Monoclinic Y2Cu2O5 from first principles

The starting structure is a calculated one from the Alexandria database (agm005567065).

Our DFT code relaxed the cell in r2SCAN, with our DFT code's soft PAW datasets, plane waves to 500 eV, Gaussian smearing of 0.1 eV. That geometry also served for the hybrid HSE06 (our DFT code). A copy was also relaxed with PBEsol (our DFT code) and the machine-learned potential MACE-MPA-0.

Computing times, on virtual CPUs of a shared AMD EPYC server
Method | k-points | One run
r2SCAN (our DFT code) | 9×9×8 | 2.3 min on 1 CPU
r2SCAN (VASP) | 9×9×8 | not given
PBEsol (our DFT code) | 9×9×8 | 82 s on 1 CPU
OFR2 (VASP) | 9×9×8 | not given
r2SCAN+D3(BJ) (our DFT code) | 9×9×8 | 80 s on 1 CPU
HSE06 (our DFT code) | 9×9×8 | 68 s on 8 CPUs
MACE-MPA-0 | n/a | under 1 s on 1 CPU
PBEsol+DMFT (w2dynamics) | 10×8×10 | not given
One run is the wall time to compute the 9-atom cell from scratch, at fixed geometry with those k-points, plus any analysis of its bands, orbitals and charges, which differs between methods. DMFT's k-points and times are for primitive cells, which can have fewer atoms, and one run covers its bands and all the iterations of its loop.

HSE06 tends to make a metal's bands too wide and its moments too large, so a GGA is often nearer to measurement. The density of states is a broadened average over interpolated bands, and can be 20% or more from the value at the Fermi level itself. The k-mesh alone can make changes of about 3% in the density of states, so its trend here is hardly resolved. A review of the runs doubts the band gap from PBEsol+DMFT (w2dynamics), as the run may have ended in a false, metastable or unconverged electronic or spin state.

data_Y2Cu2O5
_symmetry_space_group_name_H-M 'C2/m'
_symmetry_Int_Tables_number 12
_cell_length_a 12.371
_cell_length_b 3.903
_cell_length_c 4.865
_cell_angle_alpha 90
_cell_angle_beta 111.74
_cell_angle_gamma 90
loop_
_atom_site_label
_atom_site_fract_x
_atom_site_fract_y
_atom_site_fract_z
O1 0 0 0
O2 0.1901 0 0.8049
O3 0.5908 0 0.3767
Cu1 0.1022 0 0.3981
Y1 0.3813 0 0.0971

At 0 K, PBEsol finds no imaginary vibration at the zone centre.

Property | r2SCAN | HSE06 | PBEsol | MACE-MPA-0
Formation energy (eV/atom) | −2.419 | n/a | −2.246 | −2.309
Volume per atom (Å³) | 12.12 | n/a | 11.93 | 12.63
Bulk modulus (GPa) | n/a | n/a | 144 | 132
Density of states at E_F (states/eV per atom) | 0.28 | 0.20 | 0.30 | n/a
Shear modulus (GPa) | n/a | n/a | 59 | 52
Debye temperature from elasticity (K) | n/a | n/a | 461 | 437

It has no band gap in r2SCAN, and the states at the Fermi level are mainly Cu d and O p. It has none in HSE06 either. Dynamical mean-field theory (PBEsol+DMFT in w2dynamics; U = 9.4 eV and J = 0.98 eV on Cu d; a static U of 8 eV on O p) describes the paramagnet at 600 K. Such results depend on U and J, and some true Mott insulators stay metals. The paramagnet is a metal whose quasiparticles are damped, so its mass enhancement is rough. It has a mass enhancement of 5.4 and no large unscreened d moment.